Hf3Br2Cl4 (P3m1)

Hf3Br2Cl4 was derived from Zr3Br2Cl4 (P3m1) by replacing Zr by Hf.

How was it computed?
VASP relaxed the cell in HSE06+D3, with PBE PAW potentials (Cl, Br, Hf_pv), a 450 eV cutoff, Gaussian smearing of 0.02 eV, 25% exact exchange screened at 0.2 1/Å, and energies, forces and stresses corrected to twice the k-points along each axis by r2SCAN's change. That geometry also served for G0W0@HSE06 (VASP). A copy was also relaxed with r2SCAN+D3(BJ) (VASP).

Computing times, on virtual CPUs of a shared Intel Xeon server
Method | k-points | One run
HSE06+D3 (VASP) | 5×5×1 | 5.1 min on 12 CPUs
r2SCAN+D3(BJ) (VASP) | 9×9×2 | 4.4 min on 1 CPU
r2SCAN+rVV10 (VASP) | 9×9×2 | 24 min on 1 CPU
HSEsol (VASP) | 5×5×1 | 4.7 min on 6 CPUs
G0W0@HSE06 (VASP) | 6×6×1 | 52 min on 16 CPUs
One run is the wall time to compute the 9-atom cell from scratch, at fixed geometry with those k-points, plus any analysis of its bands, orbitals and charges, which differs between methods. Semilocal runs correct the energies, forces and stresses of HSE06+D3 (VASP) for a coarse k-mesh, and a single run's time leaves them out.

The G0W0@HSE06 k-mesh misses a band edge, which was reached by a step of 0.08 eV along the r2SCAN+D3(BJ) bands. The formation energy's elemental references include the Br2 molecule. HSE06+D3 (VASP): In tests on layered crystals, this functional mostly had a layer's own lattice within 1%, but put the layers 2 to 3% too far apart. The HSE06+D3 k-mesh is coarse, which can put its gap about 0.05 eV off.

Where are the atoms?
The crystal is trigonal (P3m1). Its primitive cell in fractional coordinates:
a, b, c = 3.355, 3.355, 20.685 Å; α, β, γ = 90°, 90°, 120°
Cl 0 0 0.5841
Cl 0 0 0.7471
Cl 0.3333 0.6667 0.2655
Cl 0.3333 0.6667 0.4284
Br 0.3333 0.6667 0.0878
Br 0.3333 0.6667 0.9079
Hf 0 0 0.9978
Hf 0 0 0.347
Hf 0.3333 0.6667 0.6656

What is known of its stability?
At 0 K, the machine-learned potential SevenNet-0+D3(BJ) finds a vibration that is very soft or unstable.

What does the calculation predict?
Method | Band gap (eV) | Formation energy (eV/atom) | Volume per atom (Å³) | Harmonic-mean electron mass (m_e)
HSE06+D3 | 1.13 | n/a | 22.40 | n/a
G0W0@HSE06 | 1.44 | n/a | n/a | n/a
r2SCAN+D3(BJ) | 0.77 | −1.728 | 22.16 | 0.606

In HSE06+D3 the gap is indirect.